Cd8Se3STe4 (Pm)

Cd8Se3STe4 was derived from Hg2SeTe (R3m; itself made from HgTe by substitution) by replacing Hg by Cd, then replacing 25% of the Se by S in an ordered pattern.

How was it computed?
The geometry is from PBEsol (VASP, 450 eV cutoff) under symmetry constraints. Single-point runs followed with the hybrid HSE06 (VASP). Values from the machine-learned potential MACE-MPA-0 follow a separate relaxation.

Computing times, on virtual CPUs of a shared AMD EPYC server
Method | k-points | One run
PBEsol (VASP) | 5×3×2 | not given
r2SCAN (GPAW) | 5×3×2 | 9.8 min on 8 CPUs
MS1 (VASP) | 5×3×2 | not given
PBEsol0 (VASP) | 3×2×1 | not given
HSE06 (VASP) | 3×2×1 | not given
MACE-MPA-0 | n/a | under 1 s on 1 CPU
One run is the wall time to compute the 16-atom cell from scratch, at fixed geometry with those k-points, plus any analysis of its bands, orbitals and charges, which differs between methods.

Spin-orbit coupling is left out of the properties listed below, though the crystal holds Te. The formation energy's elemental references include the S8 molecule.

Where are the atoms?
The crystal is monoclinic (Pm). Its primitive cell in extended XYZ format, in Å:
16
Lattice="4.4328 0 0 0 -7.6595 0.0068 0 2.566 -14.4515" pbc="T T T"
S 0 -5.108 -6.456
Se 2.216 -1.265 -6.462
Se 2.216 1.295 -9.805
Se 0 -2.554 -9.814
Te 0 0.019 -2.811
Te 2.216 -3.849 -2.823
Te 0 0.013 -13.407
Te 2.216 -3.815 -13.413
Cd 0 0.003 -0.025
Cd 2.216 -3.827 -0.029
Cd 0 -5.101 -3.926
Cd 2.216 -1.28 -3.837
Cd 2.216 -6.308 -7.155
Cd 0 -2.616 -7.168
Cd 0 0.008 -10.591
Cd 2.216 -3.818 -10.614

What is known of its stability?
At 0 K, MACE-MPA-0 finds no imaginary vibration in a supercell of 64 atoms.

What does the calculation predict?
Band gap (eV): PBEsol gives 0.06, HSE06 gives 1.00
Formation energy (eV/atom): PBEsol gives −0.450, MACE-MPA-0 gives −0.542
Volume per atom (Å³): PBEsol gives 30.66, MACE-MPA-0 gives 32.94
Bulk modulus (GPa): MACE-MPA-0 gives 37

The PBEsol gap is so narrow that the bands may be crossed or inverted. The hybrid PBEsol0 in the program VASP disagrees on the band gap, giving 1.50 eV.